Relaxed structures: Mg4Zn3O7

The Mg and Zn atoms of Mg4Zn3O7 were arranged in different patterns on the sites that they share. All patterns used one cell of 14 atoms with 7 of these sites, and the atoms and the lattice relaxed.

Mg4Zn3O7 (C2/m), C2/m order with 48% unlike pairs, relaxed in PBEsol (VASP):
{"group": "C2/m", "cell": {"a": 13.043, "b": 3.0, "c": 7.349, "beta": 112.12}, "sites": [["Mg", "4i", 0.1414, 0.5, 0.4312], ["Mg", "4i", 0.2145, 0, 0.1454], ["O", "2d", 0, 0.5, 0.5], ["O", "4i", 0.0738, 0, 0.2185], ["O", "4i", 0.1462, 0.5, 0.9338], ["O", "4i", 0.2159, 0, 0.642], ["Zn", "2b", 0, 0.5, 0], ["Zn", "4i", 0.0726, 0, 0.7179]]}

Mg4Zn3O7 (C2/m), C2/m order with 43% unlike pairs, relaxed in PBEsol (VASP):
{"group": "C2/m", "cell": {"a": 13.058, "b": 3.004, "c": 7.327, "beta": 112.0}, "sites": [["Mg", "4i", 0.0724, 0, 0.7134], ["Mg", "4i", 0.1429, 0.5, 0.4275], ["O", "2d", 0, 0.5, 0.5], ["O", "4i", 0.0713, 0, 0.2192], ["O", "4i", 0.1417, 0.5, 0.9244], ["O", "4i", 0.2128, 0, 0.6377], ["Zn", "2b", 0, 0.5, 0], ["Zn", "4i", 0.2134, 0, 0.1434]]}
